Relaxed structures: CuZnOS

Films of CuZnOS with (11-20) faces were cut to different thicknesses. Each has the bulk's composition, and bare surfaces. Indices refer to the conventional cell of the ordered crystal (P3m1). The in-plane lattice was held at the bulk's, and all atoms relaxed.

CuZnOS (P3m1), relaxed in LDA (SIESTA):
{"group": "P3m1", "cell": {"a": 3.278, "c": 5.946}, "sites": [["Cu", "1a", 0, 0, 0.5472], ["O", "1a", 0, 0, 0.8743], ["S", "1c", "2/3", "1/3", 0.3616], ["Zn", "1c", "2/3", "1/3", 0.9669]]}

The (11-20) surface of CuZnOS (P3m1), 5.0 Å film, relaxed in PBEsol (Quantum ESPRESSO):
12
Lattice="5.943 0 0 0 5.7458 0 0 0 16.3219" pbc="T T F"
S 3.862 1.124 6.188
O 0.84 4.718 6.642
Zn 5.94 0.64 6.799
Cu 2.619 5.217 6.762
O 0.824 1.814 8.161
Cu 2.929 1.775 8.161
Zn 0.183 3.666 8.161
S 3.714 3.823 8.161
Zn 5.94 0.64 9.523
Cu 2.619 5.217 9.56
O 0.84 4.718 9.68
S 3.862 1.124 10.134

The (11-20) surface of CuZnOS (P3m1), 5.0 Å film, relaxed in LDA (SIESTA):
12
Lattice="5.9463 0 0 0 5.6782 0 0 0 16.3219" pbc="T T F"
S 3.859 1.144 6.196
O 0.845 4.659 6.637
Zn 5.941 0.634 6.8
Cu 2.62 5.146 6.784
Cu 2.855 1.741 8.161
O 0.831 1.78 8.161
Zn 0.224 3.625 8.161
S 3.752 3.756 8.161
Zn 5.941 0.634 9.522
Cu 2.62 5.146 9.538
O 0.845 4.659 9.685
S 3.859 1.144 10.125

The (11-20) surface of CuZnOS (P3m1), 6.6 Å film, relaxed in PBEsol (Quantum ESPRESSO):
16
Lattice="5.943 0 0 0 5.7458 0 0 0 17.9829" pbc="T T F"
S 3.863 1.072 6.118
O 0.827 4.771 6.705
Cu 2.611 5.221 6.752
Zn 5.888 0.673 6.919
Cu 2.878 1.834 7.971
S 3.724 3.86 8.114
O 0.817 1.851 8.178
Zn 0.193 3.7 8.152
Zn 0.193 0.827 9.831
O 0.817 4.724 9.805
S 3.724 0.987 9.869
Cu 2.878 4.707 10.012
Zn 5.888 3.546 11.064
Cu 2.611 2.349 11.231
O 0.827 1.898 11.278
S 3.863 3.945 11.865

The (11-20) surface of CuZnOS (P3m1), 6.6 Å film, relaxed in LDA (SIESTA):
16
Lattice="5.9463 0 0 0 5.6782 0 0 0 17.9829" pbc="T T F"
S 3.855 1.119 6.152
O 0.834 4.719 6.697
Cu 2.614 5.166 6.799
Zn 5.879 0.662 6.939
Cu 2.815 1.796 8.019
Zn 0.228 3.651 8.142
S 3.764 3.786 8.113
O 0.823 1.814 8.203
Zn 0.228 0.812 9.841
O 0.823 4.653 9.78
S 3.764 0.946 9.869
Cu 2.815 4.636 9.964
Zn 5.879 3.501 11.044
Cu 2.614 2.327 11.184
O 0.834 1.88 11.286
S 3.855 3.958 11.831

The (11-20) surface of CuZnOS (P3m1), 8.3 Å film, relaxed in PBEsol (Quantum ESPRESSO):
20
Lattice="5.943 0 0 0 5.7458 0 0 0 19.6438" pbc="T T F"
S 3.874 1.107 6.072
O 0.833 4.799 6.746
Cu 2.621 5.256 6.737
Zn 5.874 0.69 6.92
Cu 2.842 1.822 7.927
S 3.726 3.816 8.035
O 0.808 1.873 8.203
Zn 0.167 3.727 8.194
Zn 0.235 0.875 9.822
S 3.743 0.968 9.822
O 0.774 4.72 9.822
Cu 2.789 4.713 9.822
O 0.808 1.873 11.441
Zn 0.167 3.727 11.45
S 3.726 3.816 11.609
Cu 2.842 1.822 11.717
Zn 5.874 0.69 12.723
O 0.833 4.799 12.898
Cu 2.621 5.256 12.907
S 3.874 1.107 13.572

The (11-20) surface of CuZnOS (P3m1), 8.3 Å film, relaxed in LDA (SIESTA):
20
Lattice="5.9463 0 0 0 5.6782 0 0 0 19.6438" pbc="T T F"
S 3.859 1.173 6.118
O 0.834 4.752 6.765
Cu 2.615 5.217 6.788
Zn 5.857 0.686 6.949
Cu 2.79 1.795 7.995
S 3.76 3.76 8.036
O 0.813 1.839 8.228
Zn 0.194 3.678 8.205
Zn 0.271 0.839 9.822
S 3.787 0.896 9.822
O 0.796 4.639 9.822
Cu 2.764 4.607 9.822
O 0.813 1.839 11.416
Zn 0.194 3.678 11.439
Cu 2.79 1.795 11.648
S 3.76 3.76 11.608
Zn 5.857 0.686 12.695
O 0.834 4.752 12.879
Cu 2.615 5.217 12.856
S 3.859 1.173 13.526

The (11-20) surface of CuZnOS (P3m1), 10.0 Å film, relaxed in PBEsol (Quantum ESPRESSO):
24
Lattice="5.943 0 0 0 5.7458 0 0 0 21.3048" pbc="T T F"
S 3.886 1.17 6.075
Cu 2.626 5.305 6.724
O 0.842 4.83 6.78
Zn 5.864 0.71 6.951
Cu 2.794 1.849 7.891
S 3.731 3.82 7.99
O 0.797 1.885 8.241
Zn 0.164 3.737 8.208
S 3.752 0.906 9.74
Cu 2.791 4.676 9.789
Zn 0.202 0.867 9.865
O 0.783 4.72 9.852
Zn 0.202 3.74 11.44
O 0.783 1.847 11.453
Cu 2.791 1.803 11.515
S 3.752 3.779 11.565
Zn 0.164 0.864 13.097
O 0.797 4.758 13.063
S 3.731 0.947 13.315
Cu 2.794 4.722 13.414
Zn 5.864 3.583 14.354
O 0.842 1.957 14.525
Cu 2.626 2.432 14.581
S 3.886 4.043 15.229

The (11-20) surface of CuZnOS (P3m1), 10.0 Å film, relaxed in LDA (SIESTA):
24
Lattice="5.9463 0 0 0 5.6782 0 0 0 21.3048" pbc="T T F"
S 3.858 1.264 6.15
O 0.832 4.792 6.794
Cu 2.608 5.288 6.782
Zn 5.837 0.712 6.995
Cu 2.75 1.838 8.02
S 3.766 3.778 7.963
Zn 0.194 3.693 8.217
O 0.79 1.851 8.288
S 3.791 0.832 9.766
O 0.81 4.638 9.849
Cu 2.775 4.555 9.777
Zn 0.234 0.828 9.886
Zn 0.234 3.667 11.419
Cu 2.775 1.716 11.528
O 0.81 1.798 11.456
S 3.791 3.672 11.539
O 0.79 4.69 13.017
Zn 0.194 0.854 13.088
S 3.766 0.939 13.342
Cu 2.75 4.677 13.285
Zn 5.837 3.551 14.31
O 0.832 1.953 14.511
Cu 2.608 2.449 14.523
S 3.858 4.103 15.155
